Computed properties of MgCuSSe (Pmm2)

MgCuSSe was derived from MgZnSSe (Pmm2; itself made from ZnS by substitution) by replacing Zn by Cu.

How was it computed?
Structure relaxed by PBE in the program VASP. Relaxed separately: the machine-learned potential PET-OMat-S.

Computing times, on virtual CPUs of a shared server
Method | k-points | One run
PBE (VASP) | 9×9×6 | 96 s on 1 CPU
PET-OMat-S | n/a | under 1 s on 1 CPU
One run is the wall time to compute the 4-atom cell from scratch, at fixed geometry with those k-points, plus any analysis of its bands, orbitals and charges, which differs between methods.

The density of states is a broadened average over interpolated bands, and can be 20% or more from the value at the Fermi level itself. The formation energy's elemental references include the S8 molecule. The Fermi velocity is from interpolated bands, which at times puts it 10 to 20% too low.

Where are the atoms?
The crystal is orthorhombic (Pmm2). Its primitive cell in extended XYZ format, in Å:
4
Lattice="3.9269 0 0 0 -3.8629 0 0 0 -5.8268" pbc="T T T"
Mg 1.963 -1.931 -2.804
S 1.963 0 -1.323
Cu 0 0 -0.124
Se 0 -1.931 -4.489

What does the calculation predict?
Property | Method and value
Formation energy (eV/atom) | PBE gives −0.648, PET-OMat-S gives −0.649
Volume per atom (Å³) | PBE gives 22.10, PET-OMat-S gives 22.04
Bulk modulus (GPa) | PET-OMat-S gives 60
Density of states at E_F (states/eV per atom) | PBE gives 0.70
Mean Fermi velocity (10⁵ m/s) | PBE gives 2.9

It has no band gap in PBE, and the states at the Fermi level are mainly Cu d and Se p.

What is known of its stability?
At 0 K, PET-OMat-S finds no imaginary vibration in a supercell of 32 atoms.